Crystal record: Al2SeSH2 (P1)

This crystal was modelled from GaSeH (P1) by replacing Ga by Al, then replacing 50% of the Se by S in an ordered pattern.

We optimised the atoms and lattice with plane-wave r2SCAN+D3(BJ) in our DFT code. We then ran the hybrid DD-RSH-CAM (VASP) on the result.

Computing times, on virtual CPUs of a shared AMD EPYC server
Method | k-points | One run
r2SCAN+D3(BJ) (our DFT code) | 7×4×3 | 85 s on 1 CPU
r2SCAN (GPAW) | 7×4×3 | not given
DD-RSH-CAM (VASP) | 4×2×2 | not given
HSE06+D3(BJ) (our DFT code) | 4×3×2 | 1.9 min on 1 CPU
One run is the wall time to compute the 12-atom cell from scratch, at fixed geometry with those k-points, plus any analysis of its bands, orbitals and charges, which differs between methods. One run of DD-RSH-CAM (VASP) leaves out the run for its permittivity. Semilocal runs correct the energies, forces and stresses of HSE06+D3(BJ) (our DFT code) for a coarse k-mesh, and a single run's time leaves them out.

The formation energy's elemental references include the S8 molecule. DD-RSH-CAM is a range-separated dielectric-dependent hybrid on PBE, with full exact exchange at short range and a share 1/ε∞ at long range. Its range is here the published mean, and isn't fitted. By the cell's electronic permittivity in r2SCAN, 1/ε∞ is 22.8%.

Triclinic, P1 (No. 1), with a = 3.650 Å, b = 6.313 Å, c = 10.998 Å, α = 106.6°, β = 99.1°, γ = 90.0°
H (0.744, 0.729, 0.6162), (0.217, 0.373, 0.6246), (0.390, 0.337, 0.5982), (0.886, 0.805, 0.6067)
Al (0.993, 0.990, 0.9868), (0.494, 0.498, 0.9874), (0.612, 0.614, 0.2356), (0.112, 0.121, 0.2349)
S (0.948, 0.612, 0.8910), (0.658, 0.332, 0.3314)
Se (0.439, 0.104, 0.8725), (0.167, 0.842, 0.3497)

Property | Method and value
Band gap (eV) | r2SCAN+D3(BJ) gives 2.23, DD-RSH-CAM gives 3.39
Formation energy (eV/atom) | r2SCAN+D3(BJ) gives −0.613
Volume per atom (Å³) | r2SCAN+D3(BJ) gives 19.95

In r2SCAN+D3(BJ) the gap is indirect; the valence edge is mainly Se p, S p and Al p. BEEF-vdW in the program VASP disagrees on the volume per atom, giving 21.70 Å³. r2SCAN+D3(BJ) in the program GPAW has no result, as its relaxation didn't settle in 14 steps. LDA in the program VASP has no result, as its relaxation didn't settle in 14 steps.

At 0 K, r2SCAN+D3(BJ) finds it unstable, with imaginary vibration at the zone centre (down to 76i cm⁻¹), though rVV10 in our DFT code finds no imaginary vibration at the zone centre.